Orthorhombic ZrRhPdCo from first principles

ZrRhPdCo was derived from ZrRhPdCu (Pmmm) by replacing Cu by Co.

VASP relaxed the cell in r2SCAN, with PBE PAW potentials (Co, Zr_sv, Rh_pv, Pd), a 500 eV cutoff, Gaussian smearing of 0.1 eV. That geometry also served for the hybrid HSE06 (VASP). A copy was also relaxed with PBEsol (VASP) and the machine-learned potential PET-OMat-S.

Computing times, on virtual CPUs of a shared Intel Xeon server
Method | k-points | One run
r2SCAN (VASP) | 10×9×9 | 4.2 min on 4 CPUs
PBEsol (VASP) | 10×9×9 | 3.4 min on 1 CPU
r2SCAN+SOC (VASP) | 10×9×9 | 6.5 min on 16 CPUs
OFR2 (VASP) | 10×9×9 | 4.7 min on 2 CPUs
HSE06 (VASP) | 8×8×8 | 2.6 h on 16 CPUs
RPA@PBEsol (VASP) | n/a | 3.4 h on 16 CPUs
PET-OMat-S | n/a | under 1 s on 1 CPU
One run is the wall time to compute the 4-atom cell from scratch, at fixed geometry with those k-points, plus any analysis of its bands, orbitals and charges, which differs between methods. HSE06 (VASP) takes its exact exchange from every second k-point along each axis. The RPA's time for a cell covers about twenty starts of its program, on the primitive cell and several k-meshes, which count as one run.

r2SCAN tends to overstate a metal's moments. HSE06 tends to make a metal's bands too wide and its moments too large, so a GGA is often nearer to measurement. The density of states is a broadened average over interpolated bands, and can be 20% or more from the value at the Fermi level itself. Bulk ZrRhPdCo was computed with parallel spins. At its relaxed geometry under PBEsol, the lower of two antiparallel starts ends about 65 meV per magnetic atom higher, and no other order was tried. That test may not hold for r2SCAN, which finds much larger moments.

Property | r2SCAN | HSE06 | PBEsol | PET-OMat-S
Formation energy (eV/atom) | −0.581 | n/a | −0.535 | −0.529
Spin moment per atom (μB) | 0.42 | 0.45 | 0.36 | n/a
Volume per atom (Å³) | 15.08 | n/a | 14.47 | 15.10
Bulk modulus (GPa) | 183 | n/a | 201 | 164
Density of states at E_F (states/eV per atom) | 0.41 | 0.22 | 0.88 | n/a
Shear modulus (GPa) | 84 | n/a | 98 | 81
Debye temperature from elasticity (K) | 393 | n/a | 421 | 384

It has no band gap in r2SCAN. It has none in HSE06 either.

At 0 K, PBEsol finds no imaginary vibration at the zone centre. The RPA's numerical error is about 5 meV per atom in a crystal with a clear gap and 15 in one without (40 in a magnetic metal), or at times three times that, so it doesn't resolve smaller differences. Its formation energies count from magnetic elements whose own energies can be 0.1 to 0.2 eV per atom off. In RPA@PBEsol (VASP), at the r2SCAN geometry and so with some strain energy, this crystal's formation energy from the elements is −0.550 eV/atom.

The crystal is orthorhombic (Pmmm). Its primitive cell in POSCAR format:
ZrRhPdCo
1.0
3.7986 0 0
0 3.9817 0
0 0 3.9872
Co Zr Rh Pd
1 1 1 1
Direct
0 0.5 0.5
0 0 0
0.5 0.5 0
0.5 0 0.5